Cubic AlVO4 from first principles

The starting structure is a calculated one from the Alexandria database (agm005792233).

How was it computed?
Our DFT code relaxed the cell in HSE06, with our DFT code's soft PAW datasets, plane waves to 420 eV, Gaussian smearing of 0.02 eV. A copy was also relaxed with r2SCAN (our DFT code), the machine-learned potential PET-OMAD-S and r2SCAN+D3(BJ)-ATM (our DFT code).

Computing times, on virtual CPUs of a shared AMD EPYC server
Method | k-points | One run
HSE06 (our DFT code) | 6×6×6 | 37 s on 2 CPUs
HSE06 (VASP) | 3×3×3 | not given
r2SCAN (our DFT code) | 6×6×6 | 15 s on 1 CPU
r2SCAN+D3(BJ)-ATM (our DFT code) | 6×6×6 | 11 s on 1 CPU
TASK (VASP) | 6×6×6 | not given
B1WC (VASP) | 3×3×3 | not given
HSE06+BSE (VASP) | 6×6×6 | not given
PET-OMAD-S | n/a | under 1 s on 1 CPU
One run is the wall time to compute the 6-atom cell from scratch, at fixed geometry with those k-points, plus any analysis of its bands, orbitals and charges, which differs between methods. Semilocal runs correct the energies, forces and stresses of HSE06 (VASP) and B1WC (VASP) for a coarse k-mesh, and a single run's time leaves them out. The time of a method with +BSE in its name includes its semilocal bands and screening, but not the run whose gap it borrows.

What does the calculation predict?
Property | HSE06 | r2SCAN | PET-OMAD-S | r2SCAN+D3(BJ)-ATM
Band gap (eV) | 5.07 | 3.76 | n/a | 3.77
Formation energy (eV/atom) | −2.745 | −2.820 | n/a | −2.793
Volume per atom (Å³) | 20.73 | 20.94 | 21.07 | 20.87
Mean static permittivity | n/a | n/a | n/a | 4.2
Bulk modulus (GPa) | n/a | n/a | 96 | n/a
Harmonic-mean electron mass (m_e) | n/a | 3.397 | n/a | 3.378

In HSE06 the gap is indirect; the valence edge is mainly O p. TASK in the program GPAW has no result, as it didn't converge within the allowed steps. Excitons were added by the Bethe-Salpeter equation (HSE06+BSE, in VASP), on PBEsol bands moved rigidly to the gap of HSE06. In tests, such excitons' binding energies lay up to 35% above those of published calculations. The ions are held still. In a polar crystal their screening weakens the real binding, at times severalfold if it is well under 1 eV. HSE06's gap is often 1 to 3 eV too narrow in a wide-gap crystal, and about 1 eV in a thin film, which puts the excitons too low by as much, and an index up to 15% too high. In HSE06+BSE, the lowest direct exciton's binding energy is 2.84 eV and the lowest bright exciton's energy is 2.81 eV. The binding energy counts from the smallest direct gap, and that exciton is dark or weak.

What is known of its stability?
At 0 K, HSE06 finds no imaginary vibration at the zone centre, though r2SCAN finds a vibration that is very soft or unstable.

Where are the atoms?
data_AlVO4
_symmetry_space_group_name_H-M 'F-43m'
_symmetry_Int_Tables_number 216
_cell_length_a 7.923
_cell_length_b 7.923
_cell_length_c 7.923
_cell_angle_alpha 90
_cell_angle_beta 90
_cell_angle_gamma 90
loop_
_atom_site_label
_atom_site_fract_x
_atom_site_fract_y
_atom_site_fract_z
O1 0.1228 0.1228 0.8772
Al1 0.25 0.25 0.75
V1 0 0 0

Al has 4 O at 1.75 Å; V has 4 O at 1.69 Å.